Relaxed structures: BaSrTi2O6

In BaSrTi2O6, every Sr atom was replaced by Ca, Sn or Pb. Each began in the structure of BaSrTi2O6, and the atoms and the lattice relaxed within its symmetry.

BaSrTi2O6 (Pmm2), relaxed in PBEsol (VASP):
{"group": "Pmm2", "cell": {"a": 3.925, "b": 5.597, "c": 5.611}, "sites": [["Ba", "1b", 0, 0.5, 0.5004], ["O", "1a", 0, 0, 0.4854], ["O", "1b", 0, 0.5, 0.9903], ["O", "2h", 0.5, 0.2444, 0.7423], ["O", "2h", 0.5, 0.2478, 0.2339], ["Sr", "1a", 0, 0, 0.0087], ["Ti", "1c", 0.5, 0, 0.5124], ["Ti", "1d", 0.5, 0.5, 0.0101]]}

BaCaTi2O6 (Pmm2), unstable to distortion according to a learned potential, relaxed in PBEsol (VASP):
{"group": "Pmm2", "cell": {"a": 3.886, "b": 5.568, "c": 5.62}, "sites": [["Ba", "1b", 0, 0.5, 0.5003], ["Ca", "1a", 0, 0, 0.0434], ["O", "1a", 0, 0, 0.4699], ["O", "1b", 0, 0.5, 0.9888], ["O", "2h", 0.5, 0.2438, 0.2268], ["O", "2h", 0.5, 0.2451, 0.7391], ["Ti", "1c", 0.5, 0, 0.5173], ["Ti", "1d", 0.5, 0.5, 0.0084]]}

BaPbTi2O6 (Pmm2), unstable to distortion according to a learned potential, relaxed in PBEsol (VASP):
{"group": "Pmm2", "cell": {"a": 3.929, "b": 5.634, "c": 5.681}, "sites": [["Ba", "1b", 0, 0.5, 0.5013], ["O", "1a", 0, 0, 0.4718], ["O", "1b", 0, 0.5, 0.9881], ["O", "2h", 0.5, 0.2487, 0.733], ["O", "2h", 0.5, 0.2505, 0.2302], ["Pb", "1a", 0, 0, 0.0384], ["Ti", "1c", 0.5, 0, 0.5239], ["Ti", "1d", 0.5, 0.5, 0.0098]]}

BaCaTi2O6 (Pmm2), held on the lattice of BaSrTi2O6, relaxed in PBEsol (VASP):
{"group": "Pmm2", "cell": {"a": 3.925, "b": 5.597, "c": 5.611}, "sites": [["Ba", "1b", 0, 0.5, 0.5008], ["Ca", "1a", 0, 0, 0.0447], ["O", "1a", 0, 0, 0.4704], ["O", "1b", 0, 0.5, 0.9898], ["O", "2h", 0.5, 0.2441, 0.2262], ["O", "2h", 0.5, 0.2454, 0.7378], ["Ti", "1c", 0.5, 0, 0.5174], ["Ti", "1d", 0.5, 0.5, 0.0087]]}
